Relaxed structures: RbKLa2Te4

Films of RbKLa2Te4 with (010) faces were cut to different thicknesses. Each has the bulk's composition, and bare surfaces. Indices refer to the conventional cell of the ordered crystal (C2/m). On the hexagonal axes of the simpler crystal in which K and Rb aren't told apart, (010) is of the type {11-20}. The in-plane lattice was held at the bulk's, and all atoms relaxed.

The (010) surface of RbKLa2Te4 (C2/m), 4.7 Å film, relaxed in PBE (VASP):
16
Lattice="8.205 0.0003 0 -2.7209 16.7764 0 0 0 15.3687" pbc="T T F"
Rb 4.102 0 6.246
Te 7.211 2.395 6.297
Te -1.727 14.382 6.297
Te 3.774 6.083 6.437
Te 1.71 10.694 6.437
K -1.36 8.388 6.682
La 1.373 4.228 7.249
La 4.111 12.549 7.249
La 5.472 4.161 8.12
La 0.012 12.616 8.12
K 0 0 8.687
Te 3.071 2.305 8.932
Te 2.413 14.471 8.932
Te -0.366 5.994 9.072
Rb 2.742 8.388 9.123
Te 5.85 10.783 9.072

The (010) surface of RbKLa2Te4 (C2/m), 7.1 Å film, relaxed in PBE (VASP):
24
Lattice="8.205 0.0003 0 -2.7209 16.7764 0 0 0 17.7374" pbc="T T F"
Rb 4.102 0 6.236
Te 7.046 2.522 6.482
Te 4.001 5.803 6.466
K -1.36 8.388 6.453
Te 1.483 10.974 6.466
Te -1.562 14.254 6.482
La 1.398 4.193 6.799
La 4.086 12.584 6.799
K 0 0 8.869
Te 2.794 2.269 8.869
La 5.496 4.149 8.869
Te -0.053 6.093 8.869
Rb 2.742 8.388 8.869
Te 5.537 10.684 8.869
La -0.012 12.628 8.869
Te 2.69 14.508 8.869
La 1.398 4.193 10.938
La 4.086 12.584 10.938
Te 7.046 2.522 11.256
Te 4.001 5.803 11.271
K -1.36 8.388 11.284
Te 1.483 10.974 11.271
Te -1.562 14.254 11.256
Rb 4.102 0 11.501
